Orthorhombic Fe2Mn5 from first principles

This crystal was modelled from Fe2Co5 (Immm; itself made from Co by substitution) by replacing Co by Mn.

How was it computed?
Structure relaxed by PBEsol in a DFT program. Relaxed separately: the machine-learned potential MACE-MPA-0.

Computing times, on virtual CPUs of a shared Intel Xeon server
Method | k-points | One run
PBEsol | 14×14×14 | 2.6 min on 8 CPUs
MACE-MPA-0 | n/a | under 1 s on 1 CPU
PBEsol+DMFT (w2dynamics) | 14×14×14 | not given
One run is the wall time to compute the 7-atom cell from scratch, at fixed geometry with those k-points, plus any analysis of its bands, orbitals and charges, which differs between methods. DMFT's k-points and times are for primitive cells, which can have fewer atoms, and one run covers its bands and all the iterations of its loop.

The formation energy's elemental references include antiferromagnetic fcc Mn. The spins were started parallel, and another order may lie lower.

What does the calculation predict?
Property | Method and value
Formation energy (eV/atom) | MACE-MPA-0 gives 0.007
Volume per atom (Å³) | MACE-MPA-0 gives 10.96
Bulk modulus (GPa) | MACE-MPA-0 gives 159

Dynamical mean-field theory (PBEsol+DMFT in w2dynamics; U = 6.6 eV and J = 0.82 eV on Fe d; U = 6 eV and J = 0.76 eV on Mn d) describes the paramagnet at 600 K. Such results depend on U and J. The paramagnet is a Fermi liquid. It has a mass enhancement of 1.8 and no large unscreened d moment.

What is known of its stability?
At 0 K, MACE-MPA-0 finds no imaginary vibration in a supercell of 56 atoms.

Where are the atoms?
data_Fe2Mn5
_symmetry_space_group_name_H-M 'Immm'
_symmetry_Int_Tables_number 71
_cell_length_a 2.437
_cell_length_b 3.459
_cell_length_c 17.181
_cell_angle_alpha 90
_cell_angle_beta 90
_cell_angle_gamma 90
loop_
_atom_site_label
_atom_site_fract_x
_atom_site_fract_y
_atom_site_fract_z
Fe1 0 0 0.1438
Mn1 0 0 0.4274
Mn2 0 0 0
Mn3 0 0 0.2856